Relaxed structures: Sr2SnO4

In Sr2SnO4, one Sn atom in 4 was replaced by Cr or Mn. All runs used one cell of 28 atoms, in which the atoms and the lattice relaxed.

Cr substituting for Sn in Sr2SnO4 (P42/ncm), 1 in 4, spin-polarized, relaxed in HSE06:
{"group": "C2/m", "cell": {"a": 8.074, "b": 7.984, "c": 12.461, "beta": 90.08}, "sites": [["Cr", "2a", 0, 0, 0], ["O", "4g", 0, 0.2385, 0], ["O", "4h", 0, 0.2436, 0.5], ["O", "4i", 0.0216, 0, 0.1515], ["O", "4i", 0.0241, 0.5, 0.8384], ["O", "4i", 0.2446, 0.5, 0.5238], ["O", "4i", 0.2462, 0, 0.9852], ["O", "8j", 0.2496, 0.2821, 0.3355], ["Sn", "2b", 0, 0.5, 0], ["Sn", "4f", 0.25, 0.25, 0.5], ["Sr", "4i", 0.0088, 0, 0.6514], ["Sr", "4i", 0.0116, 0.5, 0.3517], ["Sr", "8j", 0.2494, 0.2428, 0.1416]]}
